Hexagonal ScPtGa from first principles

The starting structure is a calculated one from the Open Quantum Materials Database.

Method
r2SCAN: meta-GGA DFT (our DFT code), gave the structure
HSE06: hybrid DFT (our DFT code), relaxed for itself
PBEsol: plane-wave DFT (our DFT code), relaxed for itself
HISS+SOC: hybrid DFT (our DFT code), relaxed for itself

Computing times, on virtual CPUs of a shared AMD EPYC server
Method | k-points | One run
r2SCAN (our DFT code) | 6×6×10 | 64 s on 1 CPU
r2SCAN (VASP) | 6×6×10 | not given
PBEsol (our DFT code) | 6×6×10 | 51 s on 1 CPU
r2SCAN+SOC (our DFT code) | 6×6×10 | 2.8 min on 8 CPUs
HSE06 (our DFT code) | 6×6×10 | 88 s on 8 CPUs
HISS+SOC (our DFT code) | 6×6×10 | 5.8 min on 16 CPUs
One run is the wall time to compute the 9-atom cell from scratch, at fixed geometry with those k-points, plus any analysis of its bands, orbitals and charges, which differs between methods.

HSE06 tends to make a metal's bands too wide and its moments too large, so a GGA is often nearer to measurement. HISS+SOC tends to make a metal's bands too wide and its moments too large, so a GGA is often nearer to measurement. HISS is a doubly range-separated hybrid on PBE, with exact exchange only at middle range. The density of states is a broadened average over interpolated bands, and can be 20% or more from the value at the Fermi level itself.

Properties
Property | r2SCAN | HSE06 | PBEsol | HISS+SOC
Formation energy (eV/atom) | −1.163 | −1.228 | −1.088 | n/a
Volume per atom (Å³) | 17.25 | 17.28 | 16.90 | 17.08
Bulk modulus (GPa) | n/a | n/a | 137 | n/a
Density of states at E_F (states/eV per atom) | 0.60 | 0.51 | 0.63 | 0.43
Shear modulus (GPa) | n/a | n/a | 49 | n/a
Debye temperature from elasticity (K) | n/a | n/a | 287 | n/a

It has no band gap in r2SCAN. It has none in HSE06 or HISS+SOC either.

Experiment
A sample of this composition has been made, with a cell that fits Pnma (Heletta et al., 2019).

Stability
At 0 K, PBEsol finds an imaginary vibration in a supercell of 144 atoms, which may only come from too few k-points.

Structure
data_ScPtGa
_symmetry_space_group_name_H-M 'P-62m'
_symmetry_Int_Tables_number 189
_cell_length_a 7.21
_cell_length_b 7.21
_cell_length_c 3.448
_cell_angle_alpha 90
_cell_angle_beta 90
_cell_angle_gamma 120
loop_
_atom_site_label
_atom_site_fract_x
_atom_site_fract_y
_atom_site_fract_z
Sc1 0 0.6011 0
Ga1 0 0.2701 0.5
Pt1 0 0 0
Pt2 0.3333 0.6667 0.5